Relaxed structures: HfTiO4

A uniaxial stress strained HfTiO4 along [100]. Positive strain is tensile. The atoms and the rest of the lattice relaxed, so that the only stress is the imposed one.

HfTiO4 (Pc), -1% uniaxial strain along [100], relaxed in PBE (VASP):
{"group": "Pc", "cell": {"a": 4.927, "b": 5.002, "c": 5.379, "beta": 96.36}, "sites": [["Hf", "2a", 0.7578, 0.2836, 0.0363], ["O", "2a", 0.1217, 0.0495, 0.1095], ["O", "2a", 0.4946, 0.4499, 0.7003], ["O", "2a", 0.6117, 0.0536, 0.339], ["O", "2a", 0.9953, 0.4513, 0.3631], ["Ti", "2a", 0.2931, 0.2188, 0.4518]]}

HfTiO4 (Pc), -0.5% uniaxial strain along [100], relaxed in PBE (VASP):
{"group": "Pc", "cell": {"a": 4.952, "b": 4.993, "c": 5.373, "beta": 96.49}, "sites": [["Hf", "2a", 0.758, 0.2836, 0.0366], ["O", "2a", 0.1215, 0.0491, 0.1096], ["O", "2a", 0.4949, 0.4503, 0.7002], ["O", "2a", 0.6112, 0.0538, 0.3392], ["O", "2a", 0.9954, 0.4514, 0.3632], ["Ti", "2a", 0.293, 0.2189, 0.4513]]}

HfTiO4 (Pc), +0.5% uniaxial strain along [100], relaxed in PBE (VASP):
{"group": "Pc", "cell": {"a": 5.001, "b": 4.976, "c": 5.362, "beta": 96.75}, "sites": [["Hf", "2a", 0.2417, 0.2836, 0.9629], ["O", "2a", 0.0045, 0.4516, 0.6364], ["O", "2a", 0.3895, 0.0542, 0.6604], ["O", "2a", 0.5044, 0.4509, 0.3], ["O", "2a", 0.8785, 0.0484, 0.8905], ["Ti", "2a", 0.7073, 0.2191, 0.5498]]}

HfTiO4 (Pc), +1% uniaxial strain along [100], relaxed in PBE (VASP):
{"group": "Pc", "cell": {"a": 5.026, "b": 4.967, "c": 5.357, "beta": 96.89}, "sites": [["Hf", "2a", 0.2416, 0.2836, 0.9626], ["O", "2a", 0.0045, 0.4517, 0.6361], ["O", "2a", 0.3899, 0.0544, 0.6602], ["O", "2a", 0.5041, 0.4511, 0.3001], ["O", "2a", 0.8785, 0.0481, 0.8906], ["Ti", "2a", 0.7075, 0.2192, 0.5504]]}

HfTiO4 (Pc), +1% uniaxial strain along [100], other dimensions held, relaxed in PBE (VASP):
{"group": "Pc", "cell": {"a": 5.026, "b": 4.984, "c": 5.368, "beta": 96.69}, "sites": [["Hf", "2a", 0.2413, 0.2835, 0.9625], ["O", "2a", 0.0051, 0.4506, 0.6357], ["O", "2a", 0.3902, 0.0539, 0.6601], ["O", "2a", 0.5037, 0.4508, 0.3011], ["O", "2a", 0.8783, 0.0483, 0.8907], ["Ti", "2a", 0.7075, 0.2189, 0.5499]]}
